TiCuAl (F-43m)

TiCuAl was modelled from AgCuAl (F-43m; itself made from PtAl2 by substitution) by replacing Ag by Ti.

Our DFT code relaxed the cell in PBEsol, with our DFT code's soft PAW datasets, plane waves to 420 eV, Gaussian smearing of 0.1 eV. A copy was also relaxed with the machine-learned potential SevenNet-0, r2SCAN (our DFT code) and LDA (VASP).

Computing times, on virtual CPUs of a shared Intel Xeon (Granite Rapids) server
Method | k-points | One run
PBEsol (our DFT code) | 11×11×11 | 13 s on 1 CPU
LDA (VASP) | 11×11×11 | not given
r2SCAN (our DFT code) | 11×11×11 | 95 s on 1 CPU
SevenNet-0 | n/a | under 1 s on 1 CPU
One run is the wall time to compute the 3-atom cell from scratch, at fixed geometry with those k-points, plus any analysis of its bands, orbitals and charges, which differs between methods.

The crystal is cubic (F-43m). Its primitive cell in fractional coordinates:
a, b, c = 4.064, 4.064, 4.064 Å; α, β, γ = 60°, 60°, 60°
Al 0.25 0.25 0.25
Cu 0 0 0
Ti 0.75 0.75 0.75

At 0 K, PBEsol finds no imaginary vibration at the zone centre.

Property | PBEsol | SevenNet-0 | r2SCAN | LDA
Band gap (eV) | 0.00 | n/a | 0.13 | 0.00
Formation energy (eV/atom) | −0.191 | −0.193 | −0.230 | −0.204
Volume per atom (Å³) | 15.83 | 16.34 | 16.08 | 15.40
Bulk modulus (GPa) | 120 | 107 | 119 | 127
Shear modulus (GPa) | 64 | 32 | 63 | 65
Debye temperature from elasticity (K) | 479 | 344 | 476 | 482
Highest TO phonon at Γ (cm⁻¹) | 315 | 274 | 313 | 321

It has no band gap in PBEsol.